Rh3Cu (R-3m)

The starting structure is a calculated one from the Alexandria database (agm003190630).

Method
The geometry is from r2SCAN (our DFT code, 500 eV cutoff) under symmetry constraints. Single-point runs followed with the hybrid HSE06 (our DFT code). Values from PBEsol (our DFT code) and the machine-learned potential MACE-MPA-0 follow a separate relaxation.

Computing times, on virtual CPUs of a shared AMD EPYC server
Method | k-points | One run
r2SCAN (our DFT code) | 15×15×15 | 80 s on 1 CPU
r2SCAN (VASP) | 15×15×15 | not given
PBEsol (our DFT code) | 15×15×15 | 54 s on 1 CPU
r2SCAN+SOC (our DFT code) | 15×15×15 | 2.7 min on 2 CPUs
r2SCAN-L (VASP) | 15×15×15 | not given
HSE06 (our DFT code) | 14×14×14 | 49 s on 16 CPUs
MACE-MPA-0 | n/a | under 1 s on 1 CPU
One run is the wall time to compute the 4-atom cell from scratch, at fixed geometry with those k-points, plus any analysis of its bands, orbitals and charges, which differs between methods.

The Fermi velocity is from interpolated bands, which at times puts it 10 to 20% too low. HSE06 tends to make a metal's bands too wide and its moments too large, so a GGA is often nearer to measurement. The density of states is a broadened average over interpolated bands, and can be 20% or more from the value at the Fermi level itself.

Structure
Trigonal, R-3m (No. 166, hexagonal axes), with a = 2.676 Å, c = 25.693 Å
Cu 3b (0, 0, 1/2)
Rh 3a (0, 0, 0), 6c (0, 0, 0.2486)

Properties
Property | r2SCAN | HSE06 | PBEsol | MACE-MPA-0
Formation energy (eV/atom) | 0.034 | n/a | 0.040 | 0.035
Volume per atom (Å³) | 13.28 | n/a | 13.08 | 13.77
Bulk modulus (GPa) | n/a | n/a | 257 | 222
Density of states at E_F (states/eV per atom) | 1.11 | 0.67 | 1.12 | n/a
Shear modulus (GPa) | n/a | n/a | 130 | 102
Debye temperature from elasticity (K) | n/a | n/a | 467 | 419
Highest phonon at Γ (cm⁻¹) | n/a | n/a | 264 | 226
Mean Fermi velocity (10⁵ m/s) | 4.5 | 6.3 | 4.4 | n/a

It has no band gap in r2SCAN, and the states at the Fermi level are mainly Rh d. It has none in HSE06 either.

Stability
At 0 K, PBEsol finds no imaginary vibration at the zone centre. In r2SCAN it is unstable against its elements.